Relaxed structures: PtBi

One point defect at a time was put into PtBi: Pt vacancy; Pt-on-Bi antisite; Bi interstitial. The perfect cell has 32 atoms. Its lattice was held, and the atoms relaxed.

A neutral Pt vacancy in PtBi (P63/mmc), 32-atom cell, relaxed in LDA (VASP):
{"group": "P-3m1", "cell": {"a": 8.673, "c": 10.93}, "sites": [["Bi", "2d", "1/3", "2/3", 0.1263], ["Bi", "2d", "1/3", "2/3", 0.625], ["Bi", "6i", 0.1642, 0.3285, 0.8763], ["Bi", "6i", 0.166, 0.332, 0.3735], ["Pt", "1b", 0, 0, 0.5], ["Pt", "2c", 0, 0, 0.2441], ["Pt", "3e", 0, 0.5, 0], ["Pt", "3f", 0, 0.5, 0.5], ["Pt", "6i", 0.0074, 0.5037, 0.75]]}

A neutral Pt-on-Bi antisite in PtBi (P63/mmc), 32-atom cell, relaxed in LDA (VASP):
{"group": "P-6m2", "cell": {"a": 8.673, "c": 10.93}, "sites": [["Bi", "1b", 0, 0, 0.5], ["Bi", "2i", "2/3", "1/3", 0.2398], ["Bi", "3j", 0.0026, 0.5013, 0], ["Bi", "3k", 0.5002, 0.0004, 0.5], ["Bi", "6n", 0.1648, 0.3296, 0.2471], ["Pt", "1a", 0, 0, 0], ["Pt", "2h", "1/3", "2/3", 0.1264], ["Pt", "2h", "1/3", "2/3", 0.375], ["Pt", "6n", 0.3198, 0.1599, 0.1218], ["Pt", "6n", 0.3368, 0.1684, 0.374]]}

A neutral Bi interstitial in PtBi (P63/mmc), 32-atom cell, relaxed in LDA (VASP):
33
Lattice="8.6731 0 0 -4.3366 7.5112 0 0 0 10.9299" pbc="T T T"
Bi 2.231 6.223 1.084
Bi 4.292 2.693 1.174
Bi -2.354 6.204 1.174
Bi -0.014 2.512 1.319
Pt 6.479 3.77 2.614
Pt 0.01 0.027 2.684
Bi 4.169 0.097 2.723
Pt 2.15 3.734 2.684
Pt 2.018 6.346 3.903
Bi 4.39 4.977 4.007
Bi 1.919 1.396 4.245
Bi 6.615 1.518 4.194
Bi -0.176 4.779 4.194
Pt 2.13 3.845 5.446
Pt 4.24 7.499 5.446
Pt 4.253 0.048 5.484
Pt 6.326 3.859 5.553
Bi 4.231 2.523 6.819
Bi -2.238 6.342 6.819
Bi -0.067 2.542 6.899
Bi 2.089 6.305 6.893
Pt 4.252 0.049 8.201
Pt 8.618 0.043 8.161
Pt 2.104 3.782 8.161
Pt 6.44 3.793 8.186
Bi 4.287 5.036 9.441
Bi 2.113 1.284 9.527
Bi 6.446 1.293 9.504
Bi -0.065 5.037 9.504
Pt 8.63 0.069 10.85
Pt 2.087 3.759 10.85
Pt 6.502 3.757 10.836
Pt 4.308 0.017 10.894
